Computed properties of GaIn2SbTe6 (Pm)

This crystal was built from BiIn2SbTe6 (Pm; itself made from Bi2Te3 by substitution) by replacing Bi by Ga.

Method
We optimised the atoms and lattice with plane-wave r2SCAN+rVV10 in our DFT code, keeping the symmetry. We then ran rev-vdW-DF2 (VASP) on the result. For comparison we relaxed it with rVV10 (our DFT code).

Computing times, on virtual CPUs of a shared AMD EPYC server
Method | k-points | One run
r2SCAN+rVV10 (our DFT code) | 5×7×3 | 70 s on 2 CPUs
rVV10 (our DFT code) | 5×7×3 | 1.7 min on 1 CPU
rev-vdW-DF2 (VASP) | 5×7×3 | not given
r2SCAN (our DFT code) | 5×7×3 | 1.7 min on 1 CPU
HSE06 (VASP) | 3×4×2 | not given
One run is the wall time to compute the 10-atom cell from scratch, at fixed geometry with those k-points, plus any analysis of its bands, orbitals and charges, which differs between methods.

The density of states is a broadened average over interpolated bands, and can be 20% or more from the value at the Fermi level itself.

Structure
{"space_group": "Pm (No. 6)", "abc_angstrom": [7.303, 4.185, 10.424], "angles": [90, 104.57, 90], "sites": [["In", "1a", 0.3909, 0, 0.1887], ["In", "1b", 0.9021, 0.5, 0.1998], ["Sb", "1b", 0.1016, 0.5, 0.8123], ["Te", "1a", 0.7758, 0, 0.3437], ["Te", "1a", 0.0098, 0, 0.006], ["Te", "1a", 0.2159, 0, 0.6451], ["Te", "1b", 0.2896, 0.5, 0.3469], ["Te", "1b", 0.5283, 0.5, 0.9913], ["Te", "1b", 0.707, 0.5, 0.6657], ["Ga", "1a", 0.5791, 0, 0.8004]]}

Stability
At 0 K, r2SCAN+rVV10 finds it unstable, with imaginary vibration at the zone centre (down to 37i cm⁻¹).

Properties
Property | Method and value
Formation energy (eV/atom) | r2SCAN+rVV10 gives −0.267, rVV10 gives −0.175
Volume per atom (Å³) | r2SCAN+rVV10 gives 30.83, rVV10 gives 31.81
Density of states at E_F (states/eV per atom) | r2SCAN+rVV10 gives 0.21, rVV10 gives 0.37, rev-vdW-DF2 gives 0.29
Highest phonon at Γ (cm⁻¹) | r2SCAN+rVV10 gives 182, rVV10 gives 154

It has no band gap in r2SCAN+rVV10, and the states at the Fermi level are mainly Te p.